Relaxed structures: Ca2IrPd3Sn4

In Ca2IrPd3Sn4, one Ca atom in 8 was replaced by Mg, Sc or Sr. All runs used one cell of 40 atoms, in which the atoms and the lattice relaxed.

Mg substituting for Ca in Ca2IrPd3Sn4 (P-4m2), 1 in 8, relaxed in r2SCAN:
40
Lattice="0 8.696 0 -8.6951 0 0 4.3475 4.348 11.4692" pbc="T T T"
Ir -4.348 4.343 0.043
Pd -6.525 6.522 0.04
Pd -2.17 6.522 0.04
Ir -4.348 8.701 0.043
Sn -6.555 4.315 1.491
Sn -2.14 4.315 1.491
Sn -6.555 8.729 1.491
Sn -2.14 8.729 1.491
Ca -4.348 2.174 2.811
Ca -4.348 6.522 2.789
Ca 0 6.522 2.817
Mg 0 2.174 3.07
Pd -6.641 4.231 4.091
Pd -2.054 4.231 4.091
Pd -6.641 8.813 4.091
Pd -2.054 8.813 4.091
Sn -4.348 4.32 5.631
Sn -6.55 6.522 5.633
Sn -2.145 6.522 5.633
Sn -4.348 8.724 5.631
Sn 0 4.35 5.828
Sn 0 8.694 5.828
Sn -2.176 10.87 5.826
Sn 2.176 10.87 5.826
Pd -4.348 6.522 7.224
Pd 0 6.522 7.399
Pd -4.348 10.87 7.396
Pd 0 10.87 7.428
Ca -2.176 4.346 8.639
Ca 2.176 4.346 8.639
Ca -2.176 8.698 8.639
Ca 2.176 8.698 8.639
Sn -4.348 6.522 9.859
Sn 0 6.522 10.002
Sn -4.348 10.87 9.998
Sn 0 10.87 10.023
Ir -4.348 4.384 11.421
Pd -2.212 6.522 11.419
Pd 2.212 6.522 11.419
Ir -4.348 8.66 11.421

Mg substituting for Ca in Ca2IrPd3Sn4 (P-4m2), 1 in 8, relaxed in PBEsol:
40
Lattice="0 8.5971 0 -8.6019 0 0 4.3009 4.2985 11.4897" pbc="T T T"
Ir -4.301 4.292 0.047
Pd -6.458 6.448 0.042
Pd -2.144 6.448 0.042
Ir -4.301 8.603 0.047
Sn -6.488 4.263 1.511
Sn -2.114 4.263 1.511
Sn -6.488 8.632 1.511
Sn -2.114 8.632 1.511
Ca -4.301 2.149 2.816
Ca -4.301 6.448 2.788
Ca 0 6.448 2.824
Mg 0 2.149 3.066
Pd -6.577 4.176 4.094
Pd -2.024 4.176 4.094
Pd -6.577 8.719 4.094
Pd -2.024 8.719 4.094
Sn -4.301 4.271 5.631
Sn -6.479 6.448 5.636
Sn -2.123 6.448 5.636
Sn -4.301 8.624 5.631
Sn 0 4.299 5.848
Sn 0 8.596 5.848
Sn -2.151 10.746 5.847
Sn 2.151 10.746 5.847
Pd -4.301 6.448 7.241
Pd 0 6.448 7.418
Pd -4.301 10.746 7.413
Pd 0 10.746 7.456
Ca -2.153 4.297 8.654
Ca 2.153 4.297 8.654
Ca -2.153 8.598 8.654
Ca 2.153 8.598 8.654
Sn -4.301 6.448 9.856
Sn 0 6.448 10.002
Sn -4.301 10.746 9.997
Sn 0 10.746 10.031
Ir -4.301 4.336 11.439
Pd -2.188 6.448 11.436
Pd 2.188 6.448 11.436
Ir -4.301 8.56 11.439

Mg substituting for Ca in Ca2IrPd3Sn4 (P-4m2), 1 in 8, relaxed in HSE06:
40
Lattice="0 8.6466 0 -8.6509 0 0 4.3254 4.3233 11.5579" pbc="T T T"
Ir -4.325 4.322 0.043
Pd -6.488 6.485 0.041
Pd -2.163 6.485 0.041
Ir -4.325 8.648 0.043
Sn -6.524 4.286 1.496
Sn -2.126 4.286 1.496
Sn -6.524 8.684 1.496
Sn -2.126 8.684 1.496
Ca -4.325 6.485 2.826
Ca -4.325 2.162 2.852
Ca 0 6.485 2.859
Mg 0 2.162 3.166
Pd -6.615 4.2 4.1
Pd -2.035 4.2 4.1
Pd -6.615 8.77 4.1
Pd -2.035 8.77 4.1
Sn -4.325 4.294 5.672
Sn -6.518 6.485 5.677
Sn -2.133 6.485 5.677
Sn -4.325 8.676 5.672
Sn 0 4.331 5.87
Sn 0 8.639 5.87
Sn -2.171 10.808 5.872
Sn 2.171 10.808 5.872
Pd -4.325 6.485 7.298
Pd 0 6.485 7.482
Pd -4.325 10.808 7.481
Pd 0 10.808 7.493
Ca -2.165 4.324 8.684
Ca 2.165 4.324 8.684
Ca -2.165 8.646 8.684
Ca 2.165 8.646 8.684
Sn -4.325 6.485 9.943
Sn 0 6.485 10.086
Sn -4.325 10.808 10.084
Sn 0 10.808 10.097
Ir -4.325 4.359 11.508
Pd -2.198 6.485 11.504
Pd 2.198 6.485 11.504
Ir -4.325 8.611 11.508

Sc substituting for Ca in Ca2IrPd3Sn4 (P-4m2), 1 in 8, relaxed in r2SCAN:
40
Lattice="0 8.7132 0 -8.7324 0 0 4.3662 4.3566 11.3786" pbc="T T T"
Ir -4.366 0.02 0.037
Ir -4.366 4.337 0.037
Pd -6.568 6.535 0.045
Pd -2.164 6.535 0.045
Sn -6.576 4.318 1.496
Sn -2.157 4.318 1.496
Sn -6.576 8.752 1.496
Sn -2.157 8.752 1.496
Sc 0 2.178 2.727
Ca -4.366 2.178 2.802
Ca -4.366 6.535 2.763
Ca 0 6.535 2.801
Pd -6.615 4.287 4.076
Pd -2.118 4.287 4.076
Pd -6.615 8.783 4.076
Pd -2.118 8.783 4.076
Sn -4.366 4.353 5.636
Sn -6.551 6.535 5.634
Sn -2.181 6.535 5.634
Sn -4.366 8.717 5.636
Sn 0 4.332 5.721
Sn 0 8.738 5.721
Sn -2.161 10.892 5.735
Sn 2.161 10.892 5.735
Pd -4.366 6.535 7.243
Pd 0 6.535 7.277
Pd -4.366 10.892 7.288
Pd 0 10.892 7.372
Ca -2.188 4.357 8.581
Ca 2.188 4.357 8.581
Ca -2.188 8.712 8.581
Ca 2.188 8.712 8.581
Sn -4.366 6.535 9.854
Sn 0 6.535 9.89
Sn -4.366 10.892 9.904
Sn 0 10.892 9.967
Ir 4.366 4.376 11.377
Pd -2.195 6.535 11.353
Pd 2.195 6.535 11.353
Ir 4.366 8.693 11.377

Sc substituting for Ca in Ca2IrPd3Sn4 (P-4m2), 1 in 8, relaxed in PBEsol:
40
Lattice="0 8.6056 0 -8.625 0 0 4.3125 4.3028 11.4206" pbc="T T T"
Ir -4.312 0.021 0.041
Ir -4.312 4.282 0.041
Pd -6.489 6.454 0.047
Pd -2.136 6.454 0.047
Sn -6.498 4.262 1.519
Sn -2.127 4.262 1.519
Sn -6.498 8.647 1.519
Sn -2.127 8.647 1.519
Ca -4.312 2.151 2.814
Sc 0 2.151 2.759
Ca -4.312 6.454 2.773
Ca 0 6.454 2.813
Pd -6.543 4.225 4.082
Pd -2.082 4.225 4.082
Pd -6.543 8.683 4.082
Pd -2.082 8.683 4.082
Sn -4.312 4.299 5.646
Sn -6.471 6.454 5.646
Sn -2.154 6.454 5.646
Sn -4.312 8.61 5.646
Sn 0 4.278 5.753
Sn 0 8.63 5.753
Sn -2.133 10.757 5.765
Sn 2.133 10.757 5.765
Pd -4.312 6.454 7.271
Pd 0 6.454 7.313
Pd -4.312 10.757 7.324
Pd 0 10.757 7.415
Ca -2.162 4.304 8.609
Ca 2.162 4.304 8.609
Ca -2.162 8.604 8.609
Ca 2.162 8.604 8.609
Sn -4.312 6.454 9.864
Sn 0 6.454 9.908
Sn -4.312 10.757 9.919
Sn 0 10.757 9.99
Ir -4.312 4.323 11.412
Pd -2.17 6.454 11.393
Pd 2.17 6.454 11.393
Ir -4.312 8.586 11.412

Sc substituting for Ca in Ca2IrPd3Sn4 (P-4m2), 1 in 8, relaxed in HSE06:
40
Lattice="0 8.6541 0 -8.6686 0 0 4.3343 4.327 11.4889" pbc="T T T"
Ir -4.334 0.019 0.04
Ir -4.334 4.308 0.04
Pd -6.517 6.491 0.051
Pd -2.151 6.491 0.051
Sn -6.534 4.281 1.507
Sn -2.135 4.281 1.507
Sn -6.534 8.7 1.507
Sn -2.135 8.7 1.507
Ca -4.334 2.164 2.846
Ca -4.334 6.491 2.803
Ca 0 6.491 2.846
Sc 0 2.164 2.871
Pd -6.581 4.245 4.09
Pd -2.088 4.245 4.09
Pd -6.581 8.736 4.09
Pd -2.088 8.736 4.09
Sn -4.334 4.323 5.683
Sn -6.504 6.491 5.681
Sn -2.165 6.491 5.681
Sn -4.334 8.658 5.683
Sn 0 4.305 5.783
Sn 0 8.676 5.783
Sn -2.147 10.818 5.792
Sn 2.147 10.818 5.792
Pd -4.334 6.491 7.328
Pd 0 6.491 7.373
Pd -4.334 10.818 7.383
Pd 0 10.818 7.462
Ca -2.172 4.328 8.639
Ca 2.172 4.328 8.639
Ca -2.172 8.653 8.639
Ca 2.172 8.653 8.639
Sn -4.334 6.491 9.942
Sn 0 6.491 9.991
Sn -4.334 10.818 10.003
Sn 0 10.818 10.063
Ir -4.334 4.347 11.477
Pd -2.182 6.491 11.455
Pd 2.182 6.491 11.455
Ir -4.334 8.634 11.477

Sr substituting for Ca in Ca2IrPd3Sn4 (P-4m2), 1 in 8, relaxed in r2SCAN:
40
Lattice="0 8.8393 0 -8.8349 0 0 4.4174 4.4196 11.2767" pbc="T T T"
Pd -6.61 2.21 0.008
Pd -2.225 2.21 0.008
Ir 0 4.435 0.003
Ir 0 8.824 0.003
Sn -6.611 4.438 1.438
Sn -2.224 4.438 1.438
Sn -6.611 8.821 1.438
Sn -2.224 8.821 1.438
Ca -4.417 2.21 2.763
Sr 0 2.21 2.794
Ca -4.417 6.629 2.774
Ca 0 6.629 2.76
Pd -6.596 4.449 4.064
Pd -2.238 4.449 4.064
Pd -6.596 8.81 4.064
Pd -2.238 8.81 4.064
Sn -6.611 2.21 5.628
Sn -2.224 2.21 5.628
Sn 0 4.435 5.629
Sn 0 8.824 5.629
Sn -4.417 4.427 5.666
Sn -2.216 6.629 5.665
Sn 2.216 6.629 5.665
Sn -4.417 8.832 5.666
Pd 0 6.629 7.215
Pd -4.417 11.049 7.215
Pd 0 11.049 7.175
Pd -4.417 6.629 7.253
Ca -2.209 4.422 8.518
Ca 2.209 4.422 8.518
Ca -2.209 8.837 8.518
Ca 2.209 8.837 8.518
Sn 0 6.629 9.821
Sn -4.417 11.049 9.82
Sn 0 11.049 9.794
Sn -4.417 6.629 9.863
Ir 0 4.413 11.252
Ir 0 8.846 11.252
Pd -2.201 11.049 11.251
Pd 2.201 11.049 11.251

Sr substituting for Ca in Ca2IrPd3Sn4 (P-4m2), 1 in 8, relaxed in PBEsol:
40
Lattice="0 8.7084 0 -8.7044 0 0 4.3522 4.3542 11.3504" pbc="T T T"
Pd -6.511 2.177 0.009
Pd -2.193 2.177 0.009
Ir 0 4.371 0.005
Ir 0 8.692 0.005
Sn -6.513 4.372 1.476
Sn -2.191 4.372 1.476
Sn -6.513 8.691 1.476
Sn -2.191 8.691 1.476
Ca -4.352 2.177 2.788
Sr 0 2.177 2.819
Ca -4.352 6.531 2.8
Ca 0 6.531 2.786
Pd -6.496 4.386 4.079
Pd -2.208 4.386 4.079
Pd -6.496 8.676 4.079
Pd -2.208 8.676 4.079
Sn -6.516 2.177 5.66
Sn -2.189 2.177 5.66
Sn -4.352 4.362 5.705
Sn 0 4.367 5.661
Sn -2.184 6.531 5.705
Sn 2.184 6.531 5.705
Sn -4.352 8.7 5.705
Sn 0 8.696 5.661
Pd 0 10.886 7.236
Pd -4.352 6.531 7.314
Pd 0 6.531 7.27
Pd -4.352 10.886 7.269
Ca -2.177 4.357 8.566
Ca 2.177 4.357 8.566
Ca -2.177 8.706 8.566
Ca 2.177 8.706 8.566
Sn 0 10.886 9.833
Sn -4.352 6.531 9.903
Sn 0 6.531 9.856
Sn -4.352 10.886 9.854
Ir 0 4.349 11.326
Ir 0 8.714 11.326
Pd -2.17 10.886 11.325
Pd 2.17 10.886 11.325

Sr substituting for Ca in Ca2IrPd3Sn4 (P-4m2), 1 in 8, relaxed in HSE06:
40
Lattice="0 8.8083 0 -8.8064 0 0 4.4032 4.4041 11.3367" pbc="T T T"
Pd -6.588 2.202 0.008
Pd -2.218 2.202 0.008
Ir 0 4.42 0.003
Ir 0 8.792 0.003
Sn -6.592 4.421 1.434
Sn -2.215 4.421 1.434
Sn -6.592 8.791 1.434
Sn -2.215 8.791 1.434
Ca -4.403 2.202 2.798
Sr 0 2.202 2.822
Ca -4.403 6.606 2.806
Ca 0 6.606 2.796
Pd -6.573 4.436 4.065
Pd -2.234 4.436 4.065
Pd -6.573 8.776 4.065
Pd -2.234 8.776 4.065
Sn -6.591 2.202 5.658
Sn -2.215 2.202 5.658
Sn -4.403 4.412 5.696
Sn 0 4.418 5.658
Sn -2.21 6.606 5.697
Sn 2.21 6.606 5.697
Sn -4.403 8.8 5.696
Sn 0 8.794 5.658
Pd 0 11.01 7.238
Pd -4.403 6.606 7.315
Pd 0 6.606 7.272
Pd -4.403 11.01 7.272
Ca -2.202 4.407 8.543
Ca 2.202 4.407 8.543
Ca -2.202 8.806 8.543
Ca 2.202 8.806 8.543
Sn -4.403 6.606 9.929
Sn 0 6.606 9.885
Sn -4.403 11.01 9.883
Sn 0 11.01 9.863
Ir 0 4.398 11.314
Ir 0 8.814 11.314
Pd -2.196 11.01 11.311
Pd 2.196 11.01 11.311
